W3TaS5Se3 (P3m1)

W3TaS5Se3 was built from W3VS5Se3 (P3m1; itself made from WS2 by substitution) by replacing V by Ta.

The geometry is from rev-vdW-DF2 (VASP, 500 eV cutoff) under symmetry constraints.

Computing times, on virtual CPUs of a shared Intel Xeon server
Method | k-points | One run
rev-vdW-DF2 (VASP) | 12×12×2 | 4.5 min on 12 CPUs
r2SCAN (VASP) | 12×12×2 | 20 min on 4 CPUs
One run is the wall time to compute the 12-atom cell from scratch, at fixed geometry with those k-points, plus any analysis of its bands, orbitals and charges, which differs between methods.

The formation energy's elemental references include the S8 molecule. The density of states is a broadened average over interpolated bands, and can be 20% or more from the value at the Fermi level itself.

The crystal is trigonal (P3m1). Its primitive cell in extended XYZ format, in Å:
12
Lattice="1.6271 2.8183 0 -3.2543 0 0 0 0 25.2091" pbc="T T T"
S 0 1.879 11.26
S 0 1.879 20.378
S 0 0 14.248
S 0 1.879 23.475
S 0 0 17.344
Ta 0 0 9.693
Se 0 1.879 7.923
Se 0 0 1.366
Se 0 0 4.777
W 0 1.879 3.071
W 0 1.879 15.796
W 0 0 21.926

Formation energy (eV/atom): rev-vdW-DF2 gives −0.849
Volume per atom (Å³): rev-vdW-DF2 gives 19.27
Density of states within 0.4 eV of E_F (states/eV per atom): rev-vdW-DF2 gives 0.22

It has no band gap in rev-vdW-DF2.